Monoclinic GaNbSe2Te2 from first principles

GaNbSe2Te2 was modelled from RhNbSe2Te2 (Pm; itself made from PtTe2 by substitution) by replacing Rh by Ga.

Structure relaxed by r2SCAN+rVV10 in the program VASP. Also run on that structure: the hybrid HSE06 (VASP) and LDA (GPAW). Relaxed separately: rev-vdW-DF2 (VASP).

Computing times, on virtual CPUs of a shared AMD EPYC server
Method | k-points | One run
r2SCAN+rVV10 (VASP) | 6×11×6 | not given
rev-vdW-DF2 (VASP) | 6×11×6 | not given
LDA (GPAW) | 6×11×6 | 4.2 min on 2 CPUs
r2SCAN+rVV10 (VASP, second run) | 6×11×6 | not given
HSE06 (VASP) | 6×10×6 | not given
N12-SX (VASP) | 4×6×4 | not given
One run is the wall time to compute the 6-atom cell from scratch, at fixed geometry with those k-points, plus any analysis of its bands, orbitals and charges, which differs between methods. HSE06 (VASP) takes its exact exchange from every second k-point along each axis.

HSE06 tends to make a metal's bands too wide and its moments too large, so a GGA is often nearer to measurement. The density of states is a broadened average over interpolated bands, and can be 20% or more from the value at the Fermi level itself.

The crystal is monoclinic (Pm). Its primitive cell in fractional coordinates:
a, b, c = 6.989, 3.614, 6.364 Å; α, β, γ = 90°, 87.93°, 90°
Se 0.6646 0 0.776
Se 0.1567 0.5 0.7389
Nb 0.9893 0 0.9493
Ga 0.5431 0.5 0.0317
Te 0.8449 0.5 0.2713
Te 0.3015 0 0.2329

Property | r2SCAN+rVV10 | HSE06 | rev-vdW-DF2 | LDA
Formation energy (eV/atom) | −0.484 | n/a | −0.397 | n/a
Volume per atom (Å³) | 26.78 | n/a | 26.02 | n/a
Density of states at E_F (states/eV per atom) | 0.39 | 0.25 | 0.49 | 0.49

It has no band gap in r2SCAN+rVV10, and the states at the Fermi level are mainly Nb d and Te p. It has none in HSE06 either. BEEF-vdW in the program VASP disagrees on the volume per atom, giving 28.96 Å³.